Relaxed structures from a DFT study of interstitial Ni in In2O3 (Ia-3)

They can include metastable forms and reference structures, such as a clean host or a free molecule. Learned potentials proposed many of the starting structures, and made any amorphous part.

A periodic cell (In32NiO48, charge +2, atomic moments summing to 2 μB), relaxed in r2SCAN:
81
Lattice="0 0 -10.1568 0 10.1568 0 10.1568 0 0" pbc="T T T"
In 5.077 10.155 -10.148
O 3.507 1.331 -9.162
O 6.502 3.737 -9.184
O 1.425 6.428 -9.17
O 8.689 8.762 -9.168
Ni 1.232 1.238 -8.922
O 9.318 1.358 -8.836
O 1.002 3.495 -8.831
O 3.748 4.119 -8.753
O 6.058 6.505 -8.815
O 4.114 8.719 -8.796
O 1.326 9.32 -8.806
O 6.432 0.992 -8.737
O 8.836 6.009 -8.735
In 5.073 2.554 -7.947
In 10.145 7.599 -7.948
In 7.964 0 -7.609
In 2.217 5.071 -7.607
In 7.256 5.09 -7.616
In 3.001 10.039 -7.501
In 5.114 7.594 -7.257
In 10.036 2.666 -7.161
O 1.33 1.003 -6.669
O 3.748 6.039 -6.507
O 6.43 9.199 -6.505
O 4.119 1.409 -6.414
O 6.039 3.654 -6.415
O 8.771 4.18 -6.447
O 0.98 6.501 -6.425
O 9.207 8.754 -6.43
O 8.721 1.367 -6.048
O 1.409 3.749 -6.042
O 6.516 6.424 -6.04
O 3.713 8.773 -5.985
In 5.108 0.002 -5.056
In 10.156 0.014 -5.089
In 2.556 2.217 -5.091
In 0.002 5.108 -5.054
In 5.091 5.09 -5.071
In 2.547 7.257 -5.073
In 7.624 7.969 -5.08
In 7.594 2.906 -5.047
O 1.428 8.835 -4.153
O 6.505 1.347 -4.106
O 3.655 3.747 -4.123
O 8.724 6.427 -4.11
O 3.737 0.979 -3.66
O 0.994 1.425 -3.733
O 9.2 3.658 -3.733
O 1.349 6.057 -3.658
O 4.122 6.516 -3.738
O 6.052 8.724 -3.736
O 8.82 9.209 -3.65
O 6.425 4.122 -3.646
In 5.091 2.547 -2.906
In 10.151 7.604 -2.937
In 2.906 5.114 -2.568
In 2.215 10.143 -2.563
In 7.226 10.151 -2.559
In 7.97 5.082 -2.537
In 0.001 2.553 -2.199
In 5.084 7.623 -2.193
O 8.764 0.995 -1.476
O 4.179 3.713 -1.39
O 1.368 4.112 -1.442
O 6.428 6.051 -1.438
O 0.996 8.687 -1.401
O 3.734 9.207 -1.408
O 6.011 1.427 -1.328
O 9.21 6.513 -1.342
O 8.755 3.733 -0.955
O 3.659 6.429 -0.963
O 6.514 8.82 -0.954
O 1.358 1.325 -0.841
In 9.908 9.907 -0.256
In 2.666 2.997 -0.124
In 7.601 2.214 -0.019
In 0.016 5.073 -0.008
In 5.107 5.108 -0.003
In 7.605 7.225 -0.012
In 2.554 7.962 -0.006

A periodic cell (In32NiO48, charge +4), relaxed in r2SCAN:
81
Lattice="0 0 -10.1568 0 10.1568 0 10.1568 0 0" pbc="T T T"
O 3.625 1.364 -9.189
O 6.492 3.806 -9.221
O 1.428 6.412 -9.179
O 8.44 8.74 -8.952
O 4.019 8.756 -8.869
O 6.365 1.059 -8.756
O 9.179 1.428 -8.821
O 0.966 3.67 -8.813
O 3.766 4.165 -8.752
O 6.283 6.794 -8.739
O 1.271 9.222 -8.742
O 8.74 6.283 -8.442
In 5.019 2.568 -7.963
In 0.226 7.632 -7.883
In 2.861 0.042 -7.639
In 7.882 0.225 -7.602
In 7.353 4.851 -7.632
In 2.217 5.034 -7.595
Ni 7.617 7.617 -7.617
In 4.852 7.601 -7.351
In 0.059 2.508 -7.271
O 6.494 8.951 -6.79
O 1.311 0.911 -6.482
O 8.87 4.016 -6.477
O 3.806 6.011 -6.492
O 8.951 8.439 -6.495
O 4.112 1.406 -6.422
O 6.056 3.648 -6.412
O 1.059 6.476 -6.366
O 6.794 6.493 -6.282
O 3.649 8.821 -6.055
O 8.742 1.27 -6.012
O 1.453 3.712 -6.045
In 5.004 0.002 -5.055
In 2.533 2.179 -5.059
In 5.054 5.002 -5.074
In 0.003 0.022 -5.003
In 7.638 2.859 -5.035
In 0.037 5.04 -5.04
In 2.569 7.27 -5.019
In 7.601 7.883 -4.852
O 6.481 1.31 -4.164
O 3.645 3.722 -4.11
O 1.406 8.811 -4.111
O 8.756 6.365 -4.018
O 4.166 6.481 -3.766
O 6.011 8.741 -3.806
O 0.968 1.43 -3.722
O 9.189 3.625 -3.713
O 6.421 4.111 -3.671
O 3.722 0.967 -3.647
O 1.365 6.045 -3.625
O 8.821 9.178 -3.649
In 5.059 2.533 -2.897
In 0.042 7.594 -2.86
In 7.271 0.058 -2.568
In 2.18 0.018 -2.533
In 7.964 5.018 -2.509
In 2.897 5.058 -2.544
In 0.019 2.543 -2.181
In 5.036 7.638 -2.217
O 3.712 9.188 -1.452
O 8.813 0.966 -1.407
O 6.046 1.452 -1.365
O 4.11 3.646 -1.355
O 1.356 4.109 -1.431
O 6.413 6.055 -1.428
O 9.224 6.492 -1.271
O 0.911 8.752 -1.311
O 6.479 8.868 -1.059
O 1.432 1.354 -0.967
O 3.672 6.422 -0.966
O 8.753 3.766 -0.913
In 7.633 7.35 -0.225
In 5.075 5.053 -0.074
In 2.509 7.963 -0.058
In 5.041 0.037 -0.037
In 0.023 0.074 -0.003
In 7.596 2.217 -0.042
In 2.544 2.897 -0.018
In 0.074 5.073 -0.023

A periodic cell (In32NiO48), relaxed in r2SCAN:
81
Lattice="0 0 -10.1568 0 10.1568 0 10.1568 0 0" pbc="T T T"
O 3.697 1.36 -9.232
O 6.491 3.744 -9.209
O 1.432 6.402 -9.225
O 8.734 8.794 -9.24
O 9.159 1.451 -8.854
O 0.961 3.666 -8.837
O 8.778 5.984 -8.8
O 6.037 6.507 -8.827
O 4.134 8.713 -8.842
O 6.421 0.961 -8.742
O 3.733 4.114 -8.74
O 1.349 9.225 -8.749
In 5.094 2.552 -7.984
In 10.12 7.474 -8.048
In 3.01 0.005 -7.672
In 2.196 5.065 -7.618
In 7.248 5.083 -7.631
In 7.956 10.146 -7.637
In 10.11 2.579 -7.306
In 5.082 7.615 -7.272
Ni 0.401 9.705 -6.873
O 1.445 1.087 -6.718
O 8.794 4.139 -6.514
O 3.715 6.071 -6.517
O 9.092 8.559 -6.509
O 6.424 9.189 -6.496
O 4.162 1.437 -6.428
O 6.016 3.683 -6.435
O 0.956 6.46 -6.445
O 1.408 3.724 -6.052
O 6.487 6.415 -6.051
O 3.673 8.831 -6.054
O 8.685 1.383 -6.039
In 5.091 0.007 -5.078
In 2.566 2.2 -5.125
In 7.573 2.922 -5.089
In 5.042 5.101 -5.091
In 10.148 5.072 -5.082
In 2.487 7.33 -5.111
In 7.59 7.935 -5.064
In 9.997 0.159 -4.711
O 6.503 1.351 -4.098
O 3.644 3.746 -4.129
O 8.728 6.416 -4.11
O 1.417 8.842 -4.025
O 4.077 6.529 -3.762
O 3.74 0.981 -3.671
O 1.033 1.526 -3.697
O 9.169 3.648 -3.747
O 6.392 4.133 -3.666
O 1.334 6.047 -3.676
O 6.026 8.733 -3.74
O 8.742 9.127 -3.563
In 5.065 2.556 -2.893
In 0.019 7.591 -2.863
In 2.877 5.09 -2.565
In 7.944 5.084 -2.557
In 2.23 0.019 -2.509
In 7.218 0.008 -2.514
In 10.152 2.584 -2.173
In 5.056 7.614 -2.213
O 8.813 0.982 -1.471
O 4.099 3.667 -1.356
O 1.346 4.126 -1.437
O 6.402 6.049 -1.446
O 9.182 6.493 -1.352
O 3.75 9.195 -1.421
O 6.033 1.446 -1.342
O 0.97 8.737 -1.325
O 1.418 1.356 -0.965
O 8.71 3.747 -0.988
O 3.644 6.422 -0.986
O 6.485 8.81 -0.977
In 10.139 0.009 -0.023
In 7.604 2.208 -0.018
In 2.54 2.891 -0.005
In 5.064 5.086 -0.013
In 10.154 5.062 -0.035
In 7.598 7.264 -0.03
In 2.541 7.961 -0.013
In 5.094 10.155 -0.014

A periodic cell (In32NiO48, charge +1, atomic moments summing to 1 μB), relaxed in r2SCAN:
81
Lattice="0 0 -10.1568 0 10.1568 0 10.1568 0 0" pbc="T T T"
O 3.697 1.374 -9.233
O 6.489 3.744 -9.21
O 1.423 6.422 -9.222
O 8.748 8.77 -9.176
O 9.153 1.439 -8.835
O 0.966 3.672 -8.843
O 8.763 5.95 -8.804
O 6.037 6.506 -8.822
O 4.126 8.726 -8.84
O 6.405 0.973 -8.742
O 3.731 4.123 -8.746
O 1.375 9.296 -8.727
In 5.085 2.572 -7.986
In 10.078 7.391 -8.039
In 3.044 0.044 -7.658
In 7.91 0.012 -7.634
In 2.203 5.064 -7.621
In 7.235 5.066 -7.623
In 10.13 2.583 -7.31
In 5.074 7.612 -7.277
Ni 0.381 9.631 -7.086
O 1.402 1.028 -6.648
O 8.797 4.119 -6.512
O 3.711 6.072 -6.512
O 6.426 9.181 -6.49
O 4.153 1.454 -6.419
O 6.026 3.667 -6.426
O 0.942 6.46 -6.442
O 9.144 8.667 -6.396
O 1.413 3.719 -6.057
O 6.489 6.417 -6.054
O 3.666 8.839 -6.055
O 8.745 1.343 -6.023
In 5.084 0.009 -5.069
In 2.568 2.215 -5.105
In 7.591 2.907 -5.086
In 5.049 5.098 -5.087
In 10.151 5.062 -5.071
In 2.499 7.322 -5.106
In 7.562 7.928 -5.032
In 10.031 0.126 -4.774
O 6.51 1.349 -4.111
O 3.648 3.755 -4.124
O 8.728 6.416 -4.111
O 1.391 8.861 -4.069
O 4.084 6.536 -3.761
O 3.737 0.985 -3.665
O 1.016 1.502 -3.722
O 9.174 3.644 -3.747
O 6.402 4.129 -3.671
O 1.336 6.065 -3.678
O 6.02 8.742 -3.727
O 8.755 9.144 -3.585
In 5.072 2.562 -2.894
In 0.011 7.597 -2.864
In 2.881 5.097 -2.564
In 7.943 5.081 -2.554
In 2.224 0.021 -2.514
In 7.226 0.013 -2.519
In 10.15 2.572 -2.183
In 5.057 7.615 -2.204
O 8.811 0.975 -1.457
O 1.346 4.12 -1.453
O 4.102 3.671 -1.36
O 6.403 6.053 -1.446
O 3.741 9.195 -1.423
O 6.037 1.446 -1.349
O 9.18 6.502 -1.347
O 0.972 8.736 -1.314
O 1.413 1.354 -0.972
O 8.713 3.741 -0.993
O 3.642 6.425 -0.982
O 6.497 8.819 -0.967
In 0.002 5.055 -0.055
In 5.088 0.009 -0.026
In 10.129 0.01 -0.028
In 7.601 2.214 -0.021
In 2.543 2.897 -0.02
In 5.066 5.088 -0.018
In 7.59 7.261 -0.028
In 2.55 7.964 -0.009

A periodic cell (In32NiO48, charge +3, atomic moments summing to 1 μB), relaxed in r2SCAN:
81
Lattice="0 0 -10.1568 0 10.1568 0 10.1568 0 0" pbc="T T T"
In 0.003 0.049 -10.152
O 3.635 1.354 -9.194
O 6.482 3.754 -9.227
O 1.412 6.425 -9.172
O 8.509 8.752 -8.993
O 4.037 8.748 -8.86
O 9.191 1.436 -8.818
O 0.959 3.676 -8.815
O 6.13 6.596 -8.818
O 6.386 1.021 -8.742
O 3.748 4.144 -8.743
O 1.297 9.226 -8.747
O 8.718 6.276 -8.464
In 5.029 2.549 -7.97
In 0.194 7.665 -7.876
In 2.873 0.033 -7.634
In 7.932 0.203 -7.585
In 7.302 4.873 -7.649
In 2.204 5.043 -7.599
Ni 7.617 7.616 -7.617
In 4.884 7.568 -7.358
In 0.048 2.527 -7.264
O 6.516 8.957 -6.77
O 1.329 0.932 -6.491
O 8.848 4.055 -6.493
O 3.78 6.007 -6.486
O 4.119 1.4 -6.419
O 6.043 3.64 -6.416
O 1.04 6.485 -6.374
O 9.105 8.637 -6.416
O 6.725 6.481 -6.241
O 3.666 8.807 -6.061
O 8.752 1.322 -6.008
O 1.442 3.722 -6.039
In 2.529 2.181 -5.06
In 5.074 5.027 -5.081
In 0.023 5.054 -5.05
In 5.011 10.154 -5.053
In 7.634 2.871 -5.045
In 2.563 7.268 -5.026
In 0.003 10.142 -5.042
In 7.634 7.924 -4.899
O 6.484 1.312 -4.159
O 3.653 3.726 -4.116
O 1.424 8.806 -4.097
O 8.755 6.384 -4.038
O 4.161 6.485 -3.769
O 6.024 8.741 -3.806
O 0.957 1.417 -3.731
O 9.19 3.636 -3.715
O 6.425 4.108 -3.675
O 3.722 0.97 -3.645
O 1.359 6.041 -3.626
O 8.825 9.181 -3.611
In 5.062 2.538 -2.892
In 0.036 7.598 -2.854
In 7.269 0.046 -2.559
In 2.176 0.017 -2.532
In 7.965 5.03 -2.519
In 2.901 5.059 -2.545
In 0.016 2.538 -2.185
In 5.042 7.635 -2.223
O 6.409 6.052 -1.466
O 3.718 9.191 -1.451
O 8.81 0.968 -1.402
O 6.044 1.439 -1.362
O 1.355 4.106 -1.432
O 4.12 3.659 -1.346
O 9.21 6.492 -1.271
O 0.916 8.748 -1.308
O 1.425 1.35 -0.96
O 3.653 6.427 -0.98
O 6.48 8.849 -1.039
O 8.751 3.764 -0.918
In 7.601 7.308 -0.178
In 2.514 7.965 -0.051
In 5.054 0.022 -0.026
In 7.601 2.205 -0.033
In 2.549 2.895 -0.017
In 0.067 5.079 -0.024
In 5.075 5.091 -0.035

A periodic cell (In32NiO48, charge +2, atomic moments summing to 2 μB), relaxed in r2SCAN:
81
Lattice="0 0 -10.1568 0 10.1568 0 10.1568 0 0" pbc="T T T"
In 5.045 10.136 -10.148
O 3.621 1.315 -9.186
O 1.431 6.411 -9.201
O 8.75 8.806 -9.228
O 6.597 3.681 -9.08
O 9.068 1.501 -8.786
O 0.999 3.639 -8.846
O 3.745 4.117 -8.76
O 6.047 6.502 -8.822
O 4.101 8.718 -8.812
O 8.835 6.061 -8.748
O 1.318 9.201 -8.75
O 6.443 1.051 -8.644
In 0.035 7.605 -7.975
In 4.906 2.542 -7.94
In 7.927 9.966 -7.652
Ni 7.611 2.515 -7.619
In 2.196 5.08 -7.639
In 7.295 5.219 -7.595
In 2.866 10.101 -7.606
In 0.158 2.483 -7.307
In 5.03 7.578 -7.27
O 8.775 3.973 -6.609
O 1.321 0.909 -6.485
O 6.149 3.525 -6.455
O 3.746 5.98 -6.497
O 6.386 9.125 -6.499
O 4.066 1.388 -6.4
O 0.963 6.464 -6.433
O 9.173 8.682 -6.426
O 8.627 1.346 -6.161
O 1.44 3.711 -6.059
O 6.473 6.378 -6.021
O 3.634 8.772 -6.044
In 0.019 5.047 -5.098
In 5.077 5.035 -5.059
In 2.538 7.23 -5.068
In 7.594 7.925 -5.057
In 5.05 10.109 -5.063
In 10.135 10.104 -5.089
In 2.519 2.159 -5.044
In 7.64 2.829 -4.916
O 8.736 6.376 -4.154
O 6.485 1.288 -4.079
O 3.658 3.702 -4.114
O 1.411 8.782 -4.128
O 0.922 1.386 -3.758
O 9.215 3.651 -3.756
O 1.342 6.009 -3.665
O 4.116 6.47 -3.736
O 6.032 8.692 -3.727
O 8.8 9.159 -3.671
O 3.713 0.934 -3.647
O 6.412 4.076 -3.635
In 5.041 2.496 -2.88
In 0.009 7.586 -2.906
In 7.964 5.091 -2.556
In 2.172 10.115 -2.55
In 2.892 5.068 -2.54
In 7.257 10.091 -2.533
In 0.021 2.531 -2.208
In 5.056 7.596 -2.185
O 8.808 0.95 -1.453
O 1.35 4.093 -1.442
O 6.421 6.022 -1.418
O 9.189 6.49 -1.363
O 0.95 8.711 -1.355
O 3.723 9.174 -1.425
O 6.005 1.375 -1.334
O 4.141 3.64 -1.33
O 1.405 1.324 -0.976
O 8.734 3.737 -1.009
O 3.653 6.401 -0.963
O 6.486 8.806 -0.936
In 7.58 2.196 -0.168
In 2.544 2.868 -0.046
In 0.013 5.073 -0.025
In 5.085 5.08 0
In 7.627 7.257 -0.034
In 2.528 7.952 -0.022
In 10.145 10.145 -0.034

A periodic cell (In32NiO48, charge +1, atomic moments summing to 1 μB), relaxed in r2SCAN:
81
Lattice="0 0 -10.1568 0 10.1568 0 10.1568 0 0" pbc="T T T"
In 2.556 7.965 -10.152
In 2.546 2.881 -10.132
In 0.025 5.093 -10.139
In 5.105 5.126 -10.116
In 7.63 7.307 -10.138
In 0.008 10.154 -10.149
In 5.094 10.153 -10.113
In 7.698 2.2 -10.03
O 3.667 1.347 -9.184
O 1.446 6.424 -9.187
O 8.738 8.833 -9.18
O 6.526 3.754 -9.135
O 9.226 1.405 -8.777
O 0.97 3.652 -8.812
O 3.75 4.119 -8.75
O 6.069 6.524 -8.797
O 4.115 8.727 -8.814
O 6.434 0.982 -8.695
O 8.828 6.06 -8.725
O 1.345 9.183 -8.74
In 0.01 7.623 -7.953
In 5.082 2.554 -7.937
In 2.202 5.085 -7.624
In 7.289 5.105 -7.582
In 7.969 10.147 -7.596
In 2.872 10.15 -7.629
In 10.128 2.563 -7.262
In 5.064 7.593 -7.269
O 1.293 0.954 -6.538
O 8.806 4.116 -6.478
O 3.74 6.018 -6.489
O 6.42 9.162 -6.527
O 4.089 1.422 -6.431
O 6.034 3.656 -6.37
O 0.98 6.505 -6.424
O 9.184 8.734 -6.414
O 1.409 3.746 -6.071
O 3.639 8.791 -6.075
O 8.691 1.355 -6.016
O 6.499 6.421 -6.023
In 2.451 2.163 -5.161
In 10.128 0.004 -5.079
In 0.018 5.086 -5.088
In 5.075 5.074 -5.053
In 2.538 7.266 -5.08
In 7.614 7.971 -5.078
In 5.087 10.112 -5.149
In 7.597 2.9 -5.038
O 6.384 1.363 -4.096
O 3.583 3.689 -4.129
O 8.793 6.476 -4.143
O 1.393 8.802 -4.131
O 3.573 0.762 -3.806
O 0.936 1.426 -3.739
O 9.204 3.682 -3.718
O 4.115 6.489 -3.726
O 6.046 8.745 -3.743
O 6.509 4.257 -3.63
O 1.353 6.04 -3.646
O 8.797 9.218 -3.64
In 4.654 2.257 -2.985
In 0.019 7.643 -2.9
In 8.085 5.23 -2.552
In 7.265 0.027 -2.533
In 2.897 5.098 -2.528
In 2.118 10.102 -2.53
In 0.012 2.553 -2.188
In 5.087 7.642 -2.195
Ni 6.414 3.299 -1.938
O 8.805 0.997 -1.396
O 4.215 3.647 -1.367
O 1.395 4.103 -1.404
O 6.458 6.096 -1.407
O 3.743 9.223 -1.425
O 6.046 1.47 -1.298
O 9.243 6.552 -1.319
O 0.964 8.72 -1.326
O 1.435 1.342 -0.974
O 8.753 3.757 -0.959
O 3.681 6.425 -0.963
O 6.506 8.857 -0.963

A periodic cell (In64NiO96, charge +2, atomic moments summing to 1.9 μB), relaxed in r2SCAN:
161
Lattice="-10.1568 -10.1568 0 -10.1568 0 -10.1568 0 -10.1568 -10.1568" pbc="T T T"
O -11.634 -11.554 -19.332
Ni -19.085 -19.08 -19.077
O -14.27 -13.821 -18.969
O -16.578 -16.206 -18.916
In -13.044 -15.247 -17.769
In -12.352 -10.163 -17.769
In -15.238 -12.699 -17.435
In -10.285 -7.506 -17.322
O -8.832 -9.168 -16.83
O -16.575 -14.282 -16.668
O -13.89 -11.126 -16.667
O -16.207 -18.916 -16.578
O -14.282 -16.667 -16.576
O -11.12 -11.566 -16.595
O -18.916 -16.577 -16.206
O -13.814 -13.895 -16.211
O -11.603 -8.796 -16.21
In -10.165 -10.158 -15.256
In -7.612 -7.954 -15.256
In -12.698 -17.435 -15.239
In -15.229 -15.23 -15.23
In -17.768 -13.045 -15.248
In -12.707 -12.357 -15.236
O -13.821 -18.968 -14.27
O -16.667 -16.575 -14.283
O -11.585 -13.894 -14.276
O -8.739 -11.491 -14.303
O -13.816 -8.828 -14.268
O -9.188 -8.732 -13.958
O -11.125 -16.667 -13.891
O -16.21 -13.814 -13.895
O -14.276 -11.585 -13.895
O -11.129 -6.511 -13.905
O -13.894 -16.211 -13.814
O -18.968 -14.27 -13.821
O -8.829 -14.268 -13.816
O -11.506 -11.121 -13.829
O -6.426 -9.188 -13.828
In -10.169 -12.692 -13.051
In -15.247 -17.768 -13.045
In -17.434 -15.239 -12.699
In -12.357 -15.236 -12.708
In -13.05 -10.169 -12.693
In -7.961 -10.166 -12.715
In -2.935 -10.168 -12.729
In -12.358 -5.09 -12.696
In -10.163 -17.77 -12.351
In -15.235 -12.708 -12.358
In -5.089 -12.697 -12.359
In -10.163 -7.626 -12.369
O -11.554 -19.331 -11.634
O -8.796 -16.211 -11.602
O -13.894 -14.276 -11.585
O -19.331 -11.634 -11.555
O -16.593 -11.121 -11.567
O -6.421 -11.134 -11.591
O -11.513 -9.189 -11.59
O -8.825 -6.05 -11.591
O -11.121 -13.829 -11.507
O -9.189 -11.589 -11.514
O -14.302 -8.739 -11.492
O -4.123 -8.736 -11.503
O -6.056 -6.503 -11.507
O -11.127 -3.642 -11.502
O -8.743 -8.824 -11.155
O -11.567 -16.595 -11.121
O -16.666 -13.891 -11.126
O -6.511 -13.905 -11.13
O -13.828 -11.507 -11.122
O -3.642 -11.502 -11.128
O -11.59 -6.421 -11.134
In -7.507 -17.325 -10.283
In -10.157 -15.256 -10.165
In -12.692 -13.051 -10.17
In -17.769 -12.351 -10.164
In -7.626 -12.369 -10.164
In -15.254 -10.165 -10.158
In -10.167 -10.168 -10.168
In -5.079 -10.167 -10.16
In -12.714 -7.962 -10.166
In -2.555 -7.953 -10.177
In -7.623 -7.286 -10.169
In -10.159 -5.079 -10.168
In -5.086 -5.085 -10.168
In -12.729 -2.935 -10.169
O -8.732 -13.957 -9.188
O -11.589 -11.514 -9.19
O -16.822 -8.831 -9.17
O -6.497 -8.825 -9.193
O -13.827 -6.426 -9.189
O -3.653 -6.427 -9.196
O -8.749 -3.682 -9.178
O -9.17 -16.829 -8.831
O -14.269 -13.815 -8.829
O -16.21 -11.603 -8.797
O -6.049 -11.591 -8.825
O -0.836 -8.806 -8.835
O -11.153 -8.744 -8.824
O -9.192 -6.496 -8.825
O -8.835 -0.833 -8.807
O -11.491 -14.303 -8.74
O -8.823 -11.154 -8.743
O -13.955 -9.188 -8.733
O -3.683 -9.177 -8.749
O -6.426 -6.051 -8.744
O -11.503 -4.123 -8.736
In -10.166 -12.715 -7.962
In -15.255 -7.612 -7.955
In -5.087 -7.624 -7.966
In -10.177 -2.554 -7.954
In -7.954 -15.256 -7.612
In -12.368 -10.164 -7.627
In -7.285 -10.169 -7.623
In -7.967 -5.086 -7.624
In -2.911 -5.073 -7.634
In -17.322 -10.283 -7.509
In -10.168 -7.623 -7.287
In -5.056 -2.578 -7.265
O -13.904 -11.13 -6.512
O -8.825 -9.193 -6.497
O -11.507 -6.057 -6.504
O -1.393 -5.986 -6.458
O -6.429 -4.119 -6.51
O -9.189 -13.828 -6.427
O -11.133 -11.591 -6.421
O -6.051 -8.744 -6.426
O -4.12 -6.509 -6.429
O -9.196 -3.653 -6.427
O -6.503 -11.507 -6.057
O -11.59 -8.825 -6.05
O -8.743 -6.426 -6.052
O -3.655 -3.75 -6.047
O -6.46 -1.392 -5.988
In -12.696 -12.358 -5.09
In -10.167 -10.16 -5.079
In -5.085 -10.168 -5.087
In -7.624 -7.966 -5.086
In -2.579 -7.264 -5.055
In -10.168 -5.086 -5.086
In -5.088 -5.088 -5.088
In -0.003 -5.058 -5.057
In -7.633 -2.911 -5.073
In -5.057 -0.003 -5.059
O -8.735 -11.503 -4.124
O -6.51 -6.429 -4.119
O -1.444 -3.747 -4.111
O -6.048 -3.655 -3.751
O -6.427 -9.195 -3.653
O -9.177 -8.749 -3.682
O -3.751 -6.047 -3.654
O -4.112 -1.444 -3.748
O -11.502 -11.127 -3.642
In -10.168 -12.729 -2.935
In -5.073 -7.633 -2.911
In -7.953 -10.178 -2.555
In -7.265 -5.056 -2.578
O -5.987 -6.46 -1.391
O -3.747 -4.111 -1.444
O -8.807 -8.836 -0.831
In -0.254 -0.255 -0.255
In -5.059 -5.057 -0.003

A periodic cell (In64NiO96, charge +4), relaxed in r2SCAN:
161
Lattice="-10.1568 -10.1568 0 -10.1568 0 -10.1568 0 -10.1568 -10.1568" pbc="T T T"
O -11.866 -11.576 -19.101
O -16.541 -16.151 -18.899
O -14.023 -13.525 -18.893
In -12.964 -15.465 -17.795
Ni -12.696 -12.696 -17.774
In -12.429 -9.927 -17.753
In -15.465 -12.717 -17.507
In -10.125 -7.613 -17.424
O -13.816 -11.368 -16.942
O -11.369 -11.867 -16.655
O -16.221 -18.874 -16.578
O -14.267 -16.654 -16.575
O -16.525 -14.305 -16.648
O -8.851 -9.241 -16.649
O -13.526 -13.816 -16.447
O -18.872 -16.588 -16.204
O -11.57 -8.868 -16.165
In -12.663 -17.467 -15.202
In -15.266 -15.309 -15.224
In -17.78 -13.046 -15.203
In -10.147 -10.126 -15.161
In -7.621 -7.976 -15.228
In -10.148 -5.087 -15.226
In -12.717 -12.429 -15.005
O -13.828 -18.964 -14.275
O -16.674 -16.589 -14.264
O -8.764 -11.506 -14.282
O -13.821 -8.851 -14.318
O -11.561 -13.944 -14.208
O -11.123 -16.672 -13.877
O -16.152 -13.821 -13.929
O -14.306 -11.57 -13.946
O -9.186 -8.717 -13.882
O -11.125 -6.52 -13.883
O -13.886 -16.188 -13.842
O -18.961 -14.266 -13.793
O -8.798 -14.269 -13.799
O -11.498 -11.126 -13.816
O -6.425 -9.196 -13.818
In -15.248 -17.778 -13.044
In -10.123 -12.729 -13.003
In -12.352 -15.259 -12.655
In -17.416 -15.242 -12.7
In -13.047 -10.125 -12.691
In -7.966 -10.144 -12.692
In -2.883 -10.133 -12.736
In -12.345 -5.11 -12.701
In -5.112 -12.663 -12.389
In -10.144 -17.771 -12.348
In -15.246 -12.703 -12.341
In -10.15 -7.614 -12.337
O -8.81 -16.196 -11.573
O -13.896 -14.254 -11.592
O -16.588 -11.126 -11.598
O -6.437 -11.123 -11.593
O -11.5 -9.171 -11.596
O -8.803 -6.05 -11.597
O -11.506 -19.36 -11.55
O -11.124 -13.812 -11.475
O -19.397 -11.571 -11.462
O -9.197 -11.563 -11.506
O -14.267 -8.715 -11.508
O -4.112 -8.72 -11.515
O -6.039 -6.495 -11.503
O -11.086 -3.665 -11.445
O -13.82 -11.487 -11.164
O -3.675 -11.448 -11.183
O -11.564 -16.585 -11.116
O -16.676 -13.893 -11.142
O -6.471 -13.886 -11.109
O -8.741 -8.81 -11.118
O -11.571 -6.384 -11.073
In -12.675 -2.806 -10.386
In -10.126 -20.24 -10.167
In -7.614 -17.416 -10.163
In -15.23 -15.222 -10.16
In -12.695 -13.029 -10.152
In -7.658 -12.352 -10.181
In -17.769 -12.346 -10.189
In -10.171 -10.153 -10.152
In -15.244 -10.148 -10.165
In -5.114 -10.121 -10.193
In -12.69 -7.972 -10.167
In -2.573 -7.925 -10.19
In -7.614 -7.27 -10.17
In -10.082 -5.089 -10.188
In -10.153 -15.23 -10.143
O -8.72 -13.896 -9.175
O -11.595 -11.488 -9.187
O -16.676 -8.804 -9.188
O -6.514 -8.798 -9.19
O -13.822 -6.368 -9.227
O -3.655 -6.397 -9.189
O -8.738 -3.738 -9.188
O -6.104 -11.561 -8.865
O -9.171 -16.675 -8.813
O -14.265 -13.797 -8.826
O -16.242 -11.573 -8.828
O -3.787 -9.13 -8.752
O -11.138 -8.722 -8.818
O -0.968 -8.738 -8.816
O -9.204 -6.472 -8.808
O -11.487 -14.265 -8.718
O -8.838 -11.124 -8.733
O -13.906 -9.149 -8.741
O -6.428 -6.038 -8.75
O -8.867 -0.93 -8.744
O -11.577 -3.866 -8.448
In -10.161 -12.695 -7.95
In -15.267 -7.623 -7.967
In -5.102 -7.576 -7.961
In -9.927 -2.518 -7.885
In -7.31 -10.123 -7.651
In -7.972 -15.246 -7.623
In -12.363 -10.161 -7.617
In -17.42 -10.146 -7.612
In -7.926 -5.112 -7.584
In -2.872 -5.074 -7.618
In -10.133 -7.659 -7.274
In -5.075 -2.541 -7.284
O -13.905 -11.127 -6.517
O -8.807 -9.197 -6.485
O -11.448 -6.105 -6.483
O -1.33 -6.086 -6.494
O -6.397 -4.112 -6.501
O -9.15 -13.819 -6.407
O -11.127 -11.596 -6.409
O -6.031 -8.764 -6.427
O -4.097 -6.513 -6.417
O -9.131 -3.674 -6.369
O -6.515 -1.339 -6.06
O -6.498 -11.498 -6.047
O -11.581 -8.839 -6.046
O -8.721 -6.438 -6.045
O -3.64 -3.748 -6.048
In -12.697 -12.363 -5.082
In -15.239 -10.162 -5.092
In -10.162 -10.17 -5.074
In -7.621 -7.965 -5.065
In -2.545 -7.263 -5.068
In -5.065 -5.082 -5.083
In -7.577 -2.883 -5.054
In -5.153 -10.146 -5.048
In -10.121 -5.114 -5.042
O -8.717 -11.499 -4.092
O -6.494 -6.425 -4.117
O -1.415 -3.749 -4.07
O -4.111 -1.423 -3.76
O -9.196 -8.74 -3.732
O -6.038 -3.672 -3.729
O -11.496 -11.138 -3.643
O -6.432 -9.185 -3.639
O -3.735 -6.064 -3.638
In -10.146 -12.689 -2.893
In -5.085 -7.621 -2.898
In -7.976 -10.15 -2.535
In -7.27 -5.092 -2.542
O -6.049 -6.518 -1.353
O -3.737 -4.11 -1.418
O -8.718 -8.803 -0.971
In -5.088 -5.109 -0.074
